Cd2MnICl5 (Cm)

Cd2MnICl5 was built from Ca2MnI6 (P-31m) by replacing Ca by Cd, then replacing 83.3% of the I by Cl in an ordered pattern.

The geometry is from r2SCAN+rVV10 (our DFT code, 500 eV cutoff) under symmetry constraints. Single-point runs followed with the hybrid HSE06 (VASP). Values from rVV10 (our DFT code) follow a separate relaxation.

Computing times, on virtual CPUs of a shared AMD EPYC server
Method | k-points | One run
r2SCAN+rVV10 (our DFT code) | 4×4×4 | 75 s on 2 CPUs
rVV10 (our DFT code) | 4×4×4 | 1.8 min on 1 CPU
HSE06 (VASP) | 2×2×2 | not given
PBEsol+DMFT (w2dynamics) | 6×6×6 | not given
One run is the wall time to compute the 9-atom cell from scratch, at fixed geometry with those k-points, plus any analysis of its bands, orbitals and charges, which differs between methods. DMFT's k-points and times are for primitive cells, which can have fewer atoms, and one run covers its bands and all the iterations of its loop.

Spin-orbit coupling is left out of the properties listed below, though the crystal holds I. The formation energy's elemental references include the I2 molecule and antiferromagnetic fcc Mn. Bulk Cd2MnICl5 was computed with parallel spins. At its relaxed geometry under rVV10, the lower of two antiparallel starts ends within 15 meV per magnetic atom, so the true order is left open.

Monoclinic, Cm (No. 8), with a = 6.713 Å, b = 11.454 Å, c = 6.200 Å, β = 90.4°
Cd 4b (0.498, 0.1681, 0.006)
Mn 2a (0.010, 0, 0.011)
I 2a (0.670, 0, 0.717)
Cl 2a (0.323, 0, 0.237), 4b (0.159, 0.1597, 0.780), 4b (0.342, 0.3381, 0.231)

Property | Method and value
Band gap (eV) | r2SCAN+rVV10 gives 2.73, HSE06 gives 3.82, rVV10 gives 1.50
Formation energy (eV/atom) | r2SCAN+rVV10 gives −1.416, rVV10 gives −1.183
Spin moment per atom (μB) | r2SCAN+rVV10 gives 0.56, HSE06 gives 0.56, rVV10 gives 0.56
Volume per atom (Å³) | r2SCAN+rVV10 gives 26.48, rVV10 gives 26.72
Bulk modulus (GPa) | rVV10 gives 21

In r2SCAN+rVV10 the valence edge is mainly I p, Mn d and Cl p; the conduction edge is mainly Cd s and Mn d. Dynamical mean-field theory (PBEsol+DMFT in w2dynamics; U = 6.8 eV and J = 0.76 eV on Mn d; a static U of 4 eV on Cl p and 3 eV on I p) describes the paramagnet at 600 K. Such results depend on U and J, and a gap is typically 0.6 eV off. The paramagnet is an insulator, whose states are 33% Mn d just below the gap and 0% just above. It has a gap of about 3.3 eV and unscreened d moments of up to 4.9 μB.

At 0 K, r2SCAN+rVV10 finds no imaginary vibration at the zone centre. Its r2SCAN+rVV10 energy of mixing from Cd2MnI6 and Cd2MnCl6 in the P-31m structure is +11 meV/atom.